Computed properties of InGa5P3As3 (Pm)

The starting structure is that of GaAs (F-43m), with 1/2 of the As replaced by P and 1/6 of the Ga replaced by In in one ordered arrangement.

Method
Structure relaxed by PBEsol in the program VASP. Also run on that structure: the hybrid HSE06@PBE (GPAW) and r2SCAN (GPAW). Relaxed separately: the machine-learned potential MACE-MPA-0.

Computing times, on virtual CPUs of a shared server
Method | k-points | One run
PBEsol (VASP) | 4×6×3 | not given
r2SCAN (GPAW) | 4×6×3 | 8.3 min on 2 CPUs
HSE06@PBE (GPAW) | 2×3×2 | 72 s on 2 CPUs
MACE-MPA-0 | n/a | under 1 s on 1 CPU
One run is the wall time to compute the 12-atom cell from scratch, at fixed geometry with those k-points, plus any analysis of its bands, orbitals and charges, which differs between methods.

The formation energy's elemental references include orthorhombic P.

Structure
The crystal is monoclinic (Pm). Its primitive cell in extended XYZ format, in Å:
12
Lattice="6.8835 0 0.0026 0 3.9753 0 -0.0148 0 9.7379" pbc="T T T"
P 4.483 0 4.163
P 3.438 1.988 7.314
P 5.724 1.988 0.703
Ga 6.835 0 9.737
Ga 2.342 0 3.253
Ga 1.199 1.988 6.534
Ga 4.513 0 6.518
Ga 3.464 1.988 9.677
As 6.863 0 7.292
As 2.31 0 0.795
As 1.234 1.988 4.093
In 5.681 1.988 3.236

In has 1 As at 2.58 and 3 P at 2.50 to 2.53 Å.

Properties
Property | Method and value
Band gap (eV) | PBEsol gives 0.73, HSE06@PBE gives 1.63, r2SCAN gives 1.31
Formation energy (eV/atom) | PBEsol gives −0.316, MACE-MPA-0 gives −0.356
Volume per atom (Å³) | PBEsol gives 22.21, MACE-MPA-0 gives 23.17
Bulk modulus (GPa) | MACE-MPA-0 gives 71
Harmonic-mean electron mass (m_e) | PBEsol gives 0.056
Harmonic-mean hole mass (m_e) | PBEsol gives 0.12

In PBEsol the gap is direct; the valence edge is mainly As p and P p; the conduction edge is mainly Ga s, P s and As s.

Stability
At 0 K, MACE-MPA-0 finds no imaginary vibration in a supercell of 48 atoms.